Relaxed structures: YB

Films of YB with (100) faces were cut to different thicknesses. Each has the bulk's composition, and bare surfaces. The in-plane lattice was held at the bulk's, and all atoms relaxed.

YB (Cmcm), relaxed in r2SCAN+D3(BJ):
{"group": "Cmcm", "cell": {"a": 3.549, "b": 12.859, "c": 3.179}, "sites": [["B", "4c", 0, 0.477, 0.75], ["Y", "4c", 0, 0.1258, 0.75]]}

The (100) surface of YB (Cmcm), 3.5 Å film, relaxed in r2SCAN:
8
Lattice="3.1922 0 0 0 12.9738 0 0 0 14.7575" pbc="T T F"
Y 0.798 4.264 6.097
Y 2.394 8.71 6.097
B 2.394 6.233 6.615
B 0.798 6.741 6.615
B 0.798 0.254 8.143
B 2.394 12.72 8.143
Y 2.394 2.223 8.66
Y 0.798 10.751 8.66

The (100) surface of YB (Cmcm), 3.5 Å film, relaxed in PBEsol:
8
Lattice="3.1721 0 0 0 12.7197 0 0 0 14.7575" pbc="T T F"
Y 0.793 4.28 6.26
Y 2.379 8.44 6.26
B 2.379 6.097 7.129
B 0.793 6.623 7.129
B 0.793 0.263 7.629
B 2.379 12.457 7.629
Y 2.379 2.08 8.498
Y 0.793 10.64 8.498

The (100) surface of YB (Cmcm), 3.5 Å film, relaxed in r2SCAN+D3(BJ):
8
Lattice="3.1794 0 0 0 12.8581 0 0 0 14.7575" pbc="T T F"
Y 0.795 4.217 6.098
Y 2.385 8.641 6.098
B 2.385 6.175 6.665
B 0.795 6.684 6.665
B 0.795 0.254 8.092
B 2.385 12.604 8.092
Y 2.385 2.212 8.66
Y 0.795 10.646 8.66

The (100) surface of YB (Cmcm), 5.3 Å film, relaxed in r2SCAN:
12
Lattice="3.1922 0 0 0 12.9738 0 0 0 16.5151" pbc="T T F"
B 0.798 0.179 6.51
B 2.394 12.795 6.51
Y 0.798 4.842 6.586
Y 2.394 8.132 6.586
Y 2.394 1.706 8.258
B 2.394 6.169 8.258
B 0.798 6.805 8.258
Y 0.798 11.268 8.258
Y 0.798 4.842 9.929
Y 2.394 8.132 9.929
B 0.798 0.179 10.005
B 2.394 12.795 10.005

The (100) surface of YB (Cmcm), 5.3 Å film, relaxed in PBEsol:
12
Lattice="3.1721 0 0 0 12.7197 0 0 0 16.5151" pbc="T T F"
B 0.793 0.187 6.562
Y 0.793 4.755 6.6
Y 2.379 7.965 6.6
B 2.379 12.532 6.562
Y 2.379 1.696 8.258
B 2.379 6.033 8.258
B 0.793 6.686 8.258
Y 0.793 11.024 8.258
Y 0.793 4.755 9.916
Y 2.379 7.965 9.916
B 0.793 0.187 9.953
B 2.379 12.532 9.953

The (100) surface of YB (Cmcm), 5.3 Å film, relaxed in r2SCAN+D3(BJ):
12
Lattice="3.1794 0 0 0 12.8581 0 0 0 16.5151" pbc="T T F"
B 0.795 0.181 6.504
B 2.385 12.677 6.504
Y 0.795 4.783 6.585
Y 2.385 8.075 6.585
Y 2.385 1.695 8.258
B 2.385 6.112 8.258
B 0.795 6.746 8.258
Y 0.795 11.163 8.258
Y 0.795 4.783 9.93
Y 2.385 8.075 9.93
B 0.795 0.181 10.011
B 2.385 12.677 10.011

The (100) surface of YB (Cmcm), 7.0 Å film, relaxed in r2SCAN:
16
Lattice="3.1922 0 0 0 12.9738 0 0 0 18.2726" pbc="T T F"
B 0.798 0.171 6.529
Y 0.798 4.941 6.528
Y 2.394 8.033 6.528
B 2.394 12.803 6.529
B 2.394 6.174 8.233
B 0.798 6.8 8.233
Y 2.394 1.688 8.263
Y 0.798 11.285 8.263
B 0.798 0.313 10.04
Y 0.798 4.798 10.009
Y 2.394 8.175 10.009
B 2.394 12.661 10.04
Y 2.394 1.546 11.745
B 2.394 6.316 11.744
B 0.798 6.658 11.744
Y 0.798 11.428 11.745

The (100) surface of YB (Cmcm), 7.0 Å film, relaxed in PBEsol:
16
Lattice="3.1721 0 0 0 12.7197 0 0 0 18.2726" pbc="T T F"
B 0.793 0.178 6.555
Y 0.793 4.843 6.59
Y 2.379 7.876 6.59
B 2.379 12.541 6.555
Y 2.379 1.669 8.247
Y 0.793 11.051 8.247
B 2.379 6.04 8.282
B 0.793 6.679 8.282
B 0.793 0.32 9.99
Y 0.793 4.691 10.025
Y 2.379 8.029 10.025
B 2.379 12.4 9.99
Y 2.379 1.517 11.683
B 2.379 6.181 11.718
B 0.793 6.538 11.718
Y 0.793 11.203 11.683

The (100) surface of YB (Cmcm), 7.0 Å film, relaxed in r2SCAN+D3(BJ):
16
Lattice="3.1794 0 0 0 12.8581 0 0 0 18.2726" pbc="T T F"
B 0.795 0.174 6.531
Y 0.795 4.879 6.524
Y 2.385 7.979 6.524
B 2.385 12.684 6.531
B 2.385 6.116 8.227
B 0.795 6.742 8.227
Y 2.385 1.682 8.268
Y 0.795 11.177 8.268
B 0.795 0.313 10.045
Y 0.795 4.748 10.004
Y 2.385 8.111 10.004
B 2.385 12.546 10.045
Y 2.385 1.55 11.749
B 2.385 6.255 11.741
B 0.795 6.603 11.741
Y 0.795 11.308 11.749

The (100) surface of YB (Cmcm), 8.8 Å film, relaxed in r2SCAN:
20
Lattice="3.1922 0 0 0 12.9738 0 0 0 20.0302" pbc="T T F"
B 0.798 0.173 6.437
B 2.394 12.801 6.437
Y 0.798 4.921 6.572
Y 2.394 8.052 6.572
Y 2.394 1.64 8.21
Y 0.798 11.334 8.21
B 2.394 6.185 8.282
B 0.798 6.789 8.282
B 0.798 0.294 10.015
Y 0.798 4.777 10.015
Y 2.394 8.196 10.015
B 2.394 12.68 10.015
B 2.394 6.185 11.748
B 0.798 6.789 11.748
Y 2.394 1.64 11.821
Y 0.798 11.334 11.821
Y 0.798 4.921 13.458
Y 2.394 8.052 13.458
B 0.798 0.173 13.593
B 2.394 12.801 13.593

The (100) surface of YB (Cmcm), 8.8 Å film, relaxed in PBEsol:
20
Lattice="3.1721 0 0 0 12.7197 0 0 0 20.0302" pbc="T T F"
B 0.793 0.182 6.496
B 2.379 12.538 6.496
Y 0.793 4.814 6.627
Y 2.379 7.906 6.627
Y 2.379 1.622 8.232
Y 0.793 11.098 8.232
B 2.379 6.051 8.31
B 0.793 6.668 8.31
B 0.793 0.294 10.015
Y 0.793 4.675 10.015
Y 2.379 8.045 10.015
B 2.379 12.425 10.015
B 2.379 6.051 11.72
B 0.793 6.668 11.72
Y 2.379 1.622 11.799
Y 0.793 11.098 11.799
Y 0.793 4.814 13.403
Y 2.379 7.906 13.403
B 0.793 0.182 13.534
B 2.379 12.538 13.534

The (100) surface of YB (Cmcm), 8.8 Å film, relaxed in r2SCAN+D3(BJ):
20
Lattice="3.1794 0 0 0 12.8581 0 0 0 20.0302" pbc="T T F"
B 0.795 0.175 6.44
B 2.385 12.683 6.44
Y 0.795 4.862 6.576
Y 2.385 7.996 6.576
Y 2.385 1.637 8.213
Y 0.795 11.222 8.213
B 2.385 6.126 8.284
B 0.795 6.732 8.284
B 0.795 0.294 10.015
Y 0.795 4.724 10.015
Y 2.385 8.135 10.015
B 2.385 12.564 10.015
B 2.385 6.126 11.747
B 0.795 6.732 11.747
Y 2.385 1.637 11.817
Y 0.795 11.222 11.817
Y 0.795 4.862 13.454
Y 2.385 7.996 13.454
B 0.795 0.175 13.59
B 2.385 12.683 13.59
